Computed properties of WPt6Cu5 (Cmmm)

The starting structure is a calculated one from the Alexandria database (agm006137771).

How was it computed?
We optimised the atoms and lattice with plane-wave r2SCAN in VASP, keeping the symmetry. We then ran OFR2 (VASP) on the result. For comparison we relaxed it with the machine-learned potential SevenNet-l3i5.

Computing times, on virtual CPUs of a shared Intel Xeon server
Method | k-points | One run
r2SCAN (VASP) | 9×9×4 | not given
r2SCAN (GPAW) | 9×9×4 | 9.9 min on 8 CPUs
OFR2 (VASP) | 9×9×4 | not given
SevenNet-l3i5 | n/a | under 1 s on 1 CPU
One run is the wall time to compute the 12-atom cell from scratch, at fixed geometry with those k-points, plus any analysis of its bands, orbitals and charges, which differs between methods.

OFR2 is an orbital-free form of r2SCAN, made for metals, which takes the density's Laplacian in place of the kinetic energy density. The density of states is a broadened average over interpolated bands, and can be 20% or more from the value at the Fermi level itself.

Where are the atoms?
The crystal is orthorhombic (Cmmm). Its primitive cell in POSCAR format:
WPt6Cu5
1.0
1.9573 -5.8745 0
1.9573 5.8745 0
0 0 7.2311
Cu W Pt
5 1 6
Direct
0 0 0.5
0.6673 0.3327 0
0.3327 0.6673 0
0.6646 0.3354 0.5
0.3354 0.6646 0.5
0 0 0
0.5 0.5 0.2457
0.5 0.5 0.7543
0.8333 0.1667 0.2502
0.1667 0.8333 0.7498
0.1667 0.8333 0.2502
0.8333 0.1667 0.7498

What does the calculation predict?
Property | Method and value
Formation energy (eV/atom) | r2SCAN gives −0.215, SevenNet-l3i5 gives −0.209
Volume per atom (Å³) | r2SCAN gives 13.86, SevenNet-l3i5 gives 14.23
Bulk modulus (GPa) | SevenNet-l3i5 gives 192
Density of states within 0.4 eV of E_F (states/eV per atom) | r2SCAN gives 0.48, OFR2 gives 0.52

It has no band gap in r2SCAN, and the states at the Fermi level are mainly Pt d and Cu d.

What is known of its stability?
At 0 K, SevenNet-l3i5 finds no imaginary vibration in a supercell of 48 atoms.